Relaxed structures: InGa2P3

Biaxial strain was applied to InGa2P3 in the (001) plane. Positive strain is tensile. Indices refer to the conventional cell of the ordered crystal (Imm2). The atoms and the rest of the lattice relaxed, so that the only stress is the imposed one.

InGa2P3 (Imm2), -2% biaxial strain in the (001) plane, relaxed in PBEsol (VASP):
{"group": "Imm2", "cell": {"a": 3.858, "b": 11.594, "c": 5.701}, "sites": [["Ga", "4d", 0, 0.3307, 0.0002], ["In", "2a", 0, 0, 0.0012], ["P", "2b", 0, 0.5, 0.2217], ["P", "4d", 0, 0.1755, 0.2634]]}

InGa2P3 (Imm2), -1% biaxial strain in the (001) plane, relaxed in PBEsol (VASP):
{"group": "Imm2", "cell": {"a": 3.897, "b": 11.712, "c": 5.648}, "sites": [["Ga", "4d", 0, 0.3308, 0.9998], ["In", "2a", 0, 0, 0.9988], ["P", "2b", 0, 0.5, 0.7783], ["P", "4d", 0, 0.1754, 0.7367]]}

InGa2P3 (Imm2), +1% biaxial strain in the (001) plane, relaxed in PBEsol (VASP):
{"group": "Imm2", "cell": {"a": 3.976, "b": 11.949, "c": 5.541}, "sites": [["Ga", "4d", 0, 0.331, 0.9996], ["In", "2a", 0, 0, 0.999], ["P", "2b", 0, 0.5, 0.7783], ["P", "4d", 0, 0.1752, 0.7367]]}

InGa2P3 (Imm2), +2% biaxial strain in the (001) plane, relaxed in PBEsol (VASP):
{"group": "Imm2", "cell": {"a": 4.015, "b": 12.067, "c": 5.486}, "sites": [["Ga", "4d", 0, 0.3311, 0.0006], ["In", "2a", 0, 0, 0.0007], ["P", "2b", 0, 0.5, 0.2216], ["P", "4d", 0, 0.1751, 0.2633]]}

InGa2P3 (Imm2), +2% biaxial strain in the (001) plane, other dimensions held, relaxed in PBEsol (VASP):
{"group": "Imm2", "cell": {"a": 4.015, "b": 12.067, "c": 5.595}, "sites": [["Ga", "4d", 0, 0.331, 0.9993], ["In", "2a", 0, 0, 0.9996], ["P", "2b", 0, 0.5, 0.7779], ["P", "4d", 0, 0.1751, 0.7369]]}
